Crystal record: HfTa4Nb2C7 (R3m)

This crystal was built from HfTa4Ti2C7 (R3m; itself made from TaC by substitution) by replacing Ti by Nb.

Method
The DFT code relaxed the cell in PBEsol, with the DFT code's soft PAW datasets, plane waves to 420 eV, Gaussian smearing of 0.1 eV. A copy was also relaxed with the machine-learned potential PET-OMAD-S.

Computing times, on virtual CPUs of a shared Intel Xeon (Granite Rapids) server
Method | k-points | One run
PBEsol | 12×12×12 | 2.8 min on 6 CPUs
r2SCAN | 12×12×12 | 4.7 min on 2 CPUs
PET-OMAD-S | n/a | under 1 s on 1 CPU
One run is the wall time to compute the 14-atom cell from scratch, at fixed geometry with those k-points, plus any analysis of its bands, orbitals and charges, which differs between methods.

The density of states is a broadened average over interpolated bands, and can be 20% or more from the value at the Fermi level itself. The formation energy's elemental references include diamond-cubic C.

Structure
The crystal is trigonal (R3m). Its primitive cell in fractional coordinates:
a, b, c = 3.158, 3.158, 18.131 Å; α, β, γ = 95°, 95°, 60°
C 0.6415 0.6415 0.9244
C 0.9277 0.9277 0.7831
C 0.2142 0.2142 0.6426
C 0.4997 0.4997 0.4991
C 0.7865 0.7865 0.3595
C 0.0719 0.0719 0.2158
C 0.3585 0.3585 0.0756
Nb 0.857 0.857 0.5709
Nb 0.4289 0.4289 0.2867
Hf 0.9999 0.9999 0.9997
Ta 0.2846 0.2846 0.8539
Ta 0.5709 0.5709 0.7126
Ta 0.1432 0.1432 0.4295
Ta 0.7155 0.7155 0.1465

Properties
Property | Method and value
Formation energy (eV/atom) | PBEsol gives −0.732, PET-OMAD-S gives −0.740
Volume per atom (Å³) | PBEsol gives 11.13, PET-OMAD-S gives 11.13
Bulk modulus (GPa) | PET-OMAD-S gives 287
Density of states within 0.4 eV of E_F (states/eV per atom) | PBEsol gives 0.30

It has no band gap in PBEsol, and the states at the Fermi level are mainly Ta d, C p and Nb d.

Stability
At 0 K, PET-OMAD-S finds no imaginary vibration in a supercell of 56 atoms.